Relaxed structures: YNi2Si2

In YNi2Si2, every Si atom was replaced by P or Ge. Each began in the structure of YNi2Si2, and the atoms and the lattice relaxed within its symmetry.

YNi2Si2 (I4/mmm), relaxed in revTPSS (VASP):
{"group": "I4/mmm", "cell": {"a": 3.929, "c": 9.433}, "sites": [["Ni", "4d", 0, 0.5, 0.25], ["Si", "4e", 0, 0, 0.3727], ["Y", "2a", 0, 0, 0]]}

YNi2P2 (I4/mmm), relaxed in PBEsol (VASP):
{"group": "I4/mmm", "cell": {"a": 3.83, "c": 9.304}, "sites": [["Ni", "4d", 0, 0.5, 0.25], ["P", "4e", 0, 0, 0.3766], ["Y", "2a", 0, 0, 0]]}

YNi2Ge2 (I4/mmm), relaxed in revTPSS (VASP):
{"group": "I4/mmm", "cell": {"a": 4.021, "c": 9.705}, "sites": [["Ge", "4e", 0, 0, 0.371], ["Ni", "4d", 0, 0.5, 0.25], ["Y", "2a", 0, 0, 0]]}

YNi2P2 (I4/mmm), held on the lattice of YNi2Si2, relaxed in PBEsol (VASP):
{"group": "I4/mmm", "cell": {"a": 3.929, "c": 9.436}, "sites": [["Ni", "4d", 0, 0.5, 0.25], ["P", "4e", 0, 0, 0.3741], ["Y", "2a", 0, 0, 0]]}

YNi2P2 (I4/mmm), held on the lattice of YNi2Si2, relaxed in PBE (Quantum ESPRESSO):
{"group": "I4/mmm", "cell": {"a": 3.968, "c": 9.554}, "sites": [["Ni", "4d", 0, 0.5, 0.25], ["P", "4e", 0, 0, 0.3744], ["Y", "2a", 0, 0, 0]]}
